Crystal record: TiBrClI2 (Cmmm)

TiBrClI2 was derived from PtBr2I2 (Cmmm) by replacing Pt by Ti, then making a 1 + 1 superlattice of Br and Cl (001) planes (on the ordered crystal's own axes).

Structure relaxed by HSE06+D3 in the program VASP. Relaxed separately: r2SCAN+D3(BJ) (VASP) and the machine-learned potential PET-OMat-S+D3(BJ).

Computing times, on virtual CPUs of a shared Intel Xeon server
Method | k-points | One run
HSE06+D3 (VASP) | 3×3×3 | not given
r2SCAN+D3(BJ) (VASP) | 4×4×4 | not given
r2SCAN (GPAW) | 4×4×4 | 7.8 min on 4 CPUs
MS-B86bl (VASP) | 4×4×4 | not given
PET-OMat-S+D3(BJ) | n/a | under 1 s on 1 CPU
One run is the wall time to compute the 10-atom cell from scratch, at fixed geometry with those k-points, plus any analysis of its bands, orbitals and charges, which differs between methods. Semilocal runs correct the energies, forces and stresses of HSE06+D3 (VASP) for a coarse k-mesh, and a single run's time leaves them out.

Spin-orbit coupling is left out of the properties listed below, though the crystal holds I. The formation energy's elemental references include the Br2 molecule and the I2 molecule. HSE06+D3 (VASP): In tests on layered crystals, this functional mostly had a layer's own lattice within 1%, but put the layers 2 to 3% too far apart. The HSE06+D3 k-mesh is coarse, which can put its gap about 0.05 eV off.

Method | Band gap (eV) | Formation energy (eV/atom) | Volume per atom (Å³) | Bulk modulus (GPa)
HSE06+D3 | 1.41 | n/a | 32.85 | n/a
r2SCAN+D3(BJ) | 0.61 | −1.362 | 31.25 | n/a
PET-OMat-S+D3(BJ) | n/a | −1.298 | 30.50 | 16

In HSE06+D3 the conduction edge is mainly Ti d.

At 0 K, PET-OMat-S+D3(BJ) finds it unstable, with imaginary vibration at the zone centre (down to 53i cm⁻¹).

The crystal is orthorhombic (Cmmm). Its primitive cell in JSON:
{"lattice_angstrom": [[6.517, -0.0596, 0.0], [-0.9065, 6.4539, 0.0], [0.0, 0.0, 7.8213]], "species": ["Cl", "Cl", "Br", "Br", "I", "I", "I", "I", "Ti", "Ti"], "fractional": [[0.7369, 0.7369, 0.0], [0.2631, 0.2631, 0.0], [0.7188, 0.7188, 0.5], [0.2812, 0.2812, 0.5], [0.7984, 0.2016, 0.2495], [0.7984, 0.2016, 0.7505], [0.2016, 0.7984, 0.2495], [0.2016, 0.7984, 0.7505], [0.0, 0.0, 0.0], [0.0, 0.0, 0.5]]}